Crystal record: Co2MoGe3 (Pmc21)

The starting structure is that of MoPt2Si3 (Pmc21), with Pt replaced by Co, and Si replaced by Ge.

VASP relaxed the atoms and the lattice in PBE, with PBE PAW potentials (Co, Ge_d, Mo_pv), a 520 eV cutoff, Gaussian smearing of 0.1 eV and 8×3×5 k-points along the computed cell's own vectors. The spins are collinear and spin–orbit coupling is left out, so no moment has an orbital part. An atom's moment is the part within a sphere round it, so the atoms' moments needn't add up to the cell's. In a test, a search of spin orders like the one below ended with antiparallel spins for three in four known antiferromagnets, and with parallel ones for seven in eight ferromagnets.

Computing times, on virtual CPUs of a shared Intel Xeon server
Method | k-points | Work | Runs | Total CPU time
PBE (VASP) | 8×3×5 | 1 cell of 12 atoms, relaxed | 6 | 5.2 h
A total includes any relaxation, mostly from another method's geometry, and further runs for band edges, spin states, other properties or references, whose cells and meshes can differ.

The PBE formation energy is against the pure elements, each relaxed by the same method, and has no fitted corrections. In a test on known compounds, such values lay typically 0.05 eV per atom from measured enthalpies, and over 0.18 in one case of ten. It doesn't show whether the crystal is stable against other compounds.

The crystal is orthorhombic (Pmc21). Its 12-atom cell in JSON:
{"lattice_angstrom": [[3.5616, 0.0, 0.0], [0.0, 8.9921, 0.0], [0.0, 0.0, 5.3408]], "species": ["Co", "Co", "Co", "Co", "Ge", "Ge", "Ge", "Ge", "Ge", "Ge", "Mo", "Mo"], "fractional": [[0.0, 0.2792, 0.9951], [0.5, 0.0354, 0.0182], [0.0, 0.7208, 0.4951], [0.5, 0.9646, 0.5182], [0.5, 0.4137, 0.1595], [0.5, 0.7851, 0.2004], [0.0, 0.1036, 0.3204], [0.5, 0.5863, 0.6595], [0.5, 0.2149, 0.7004], [0.0, 0.8964, 0.8204], [0.0, 0.6005, 0.0077], [0.0, 0.3995, 0.5077]]}

Spin moments in μB, in the same order of atoms:
PBE: 0.42 0.40 0.42 0.40 −0.01 −0.01 −0.01 −0.01 −0.01 −0.01 0.12 0.12

Net spin moment of the 12-atom cell: PBE gives 1.82 μB
Formation energy: PBE gives −0.124 eV/atom
Volume: PBE gives 14.25 Å³ per atom

In PBE the state given has parallel spins, and no gap or one of under 0.1 eV. Its spins started with sizes of 2.5 μB on Co. The crystal was first relaxed from a start with parallel spins, and two other patterns of signs were then tried at that geometry. The first state is the one given. The nearest other had antiparallel spins that cancel, and lay 5 meV per atom of Co above it. So small a difference leaves the true order open. The relaxation kept the symmetry of the atoms and their starting spins. Any distortions of under 0.02 Å were then averaged out.